Relaxed structures: BaCaMn4As4

Biaxial strain was applied to BaCaMn4As4 in the (001) plane. Positive strain is tensile. Indices refer to the conventional cell of the ordered crystal (Pm). The atoms and the rest of the lattice relaxed, so that the only stress is the imposed one.

BaCaMn4As4 (Pm), spin-polarized, relaxed in PBEsol:
{"group": "Pm", "cell": {"a": 6.887, "b": 3.755, "c": 7.322, "beta": 94.92}, "sites": [["As", "1a", 0.6375, 0, 0.2836], ["As", "1a", 0.8976, 0, 0.7079], ["As", "1b", 0.0889, 0.5, 0.309], ["As", "1b", 0.3844, 0.5, 0.7062], ["Ba", "1a", 0.2489, 0, 0.0135], ["Ca", "1b", 0.7436, 0.5, 0.9837], ["Mn", "1a", 0.1859, 0, 0.521], ["Mn", "1a", 0.5634, 0, 0.5959], ["Mn", "1b", 0.4406, 0.5, 0.3916], ["Mn", "1b", 0.8091, 0.5, 0.4876]]}

BaCaMn4As4 (Pm), -1% biaxial strain in the (001) plane, spin-polarized, relaxed in PBEsol:
{"group": "Pm", "cell": {"a": 6.819, "b": 3.717, "c": 7.37, "beta": 95.01}, "sites": [["As", "1a", 0.6406, 0, 0.2842], ["As", "1a", 0.8991, 0, 0.7079], ["As", "1b", 0.0872, 0.5, 0.3081], ["As", "1b", 0.381, 0.5, 0.7057], ["Ba", "1a", 0.2505, 0, 0.0146], ["Ca", "1b", 0.7433, 0.5, 0.9827], ["Mn", "1a", 0.1845, 0, 0.5206], ["Mn", "1a", 0.563, 0, 0.5946], ["Mn", "1b", 0.4406, 0.5, 0.3933], ["Mn", "1b", 0.8101, 0.5, 0.4883]]}

BaCaMn4As4 (Pm), +1% biaxial strain in the (001) plane, spin-polarized, relaxed in PBEsol:
{"group": "Pm", "cell": {"a": 6.957, "b": 3.792, "c": 7.276, "beta": 94.84}, "sites": [["As", "1a", 0.6347, 0, 0.283], ["As", "1a", 0.8964, 0, 0.7079], ["As", "1b", 0.0904, 0.5, 0.31], ["As", "1b", 0.3876, 0.5, 0.7068], ["Ba", "1a", 0.2475, 0, 0.0124], ["Ca", "1b", 0.7441, 0.5, 0.9845], ["Mn", "1a", 0.1869, 0, 0.5213], ["Mn", "1a", 0.5641, 0, 0.5976], ["Mn", "1b", 0.4405, 0.5, 0.3897], ["Mn", "1b", 0.8079, 0.5, 0.4868]]}

BaCaMn4As4 (Pm), +2% biaxial strain in the (001) plane, spin-polarized, relaxed in PBEsol:
{"group": "Pm", "cell": {"a": 7.026, "b": 3.83, "c": 7.235, "beta": 94.75}, "sites": [["As", "1a", 0.6318, 0, 0.2825], ["As", "1a", 0.8951, 0, 0.7084], ["As", "1b", 0.0914, 0.5, 0.3105], ["As", "1b", 0.391, 0.5, 0.7072], ["Ba", "1a", 0.2463, 0, 0.0111], ["Ca", "1b", 0.7447, 0.5, 0.9858], ["Mn", "1a", 0.1876, 0, 0.5211], ["Mn", "1a", 0.5648, 0, 0.5992], ["Mn", "1b", 0.4398, 0.5, 0.3876], ["Mn", "1b", 0.8075, 0.5, 0.4867]]}

BaCaMn4As4 (Pm), +2% biaxial strain in the (001) plane, other dimensions held, spin-polarized, relaxed in PBEsol:
{"group": "Pm", "cell": {"a": 7.026, "b": 3.83, "c": 7.323, "beta": 95.02}, "sites": [["As", "1a", 0.6316, 0, 0.2844], ["As", "1a", 0.8952, 0, 0.7085], ["As", "1b", 0.0913, 0.5, 0.3092], ["As", "1b", 0.3903, 0.5, 0.7059], ["Ba", "1a", 0.2473, 0, 0.0107], ["Ca", "1b", 0.745, 0.5, 0.9861], ["Mn", "1a", 0.1858, 0, 0.5206], ["Mn", "1a", 0.5649, 0, 0.5985], ["Mn", "1b", 0.4392, 0.5, 0.3891], ["Mn", "1b", 0.8094, 0.5, 0.4869]]}
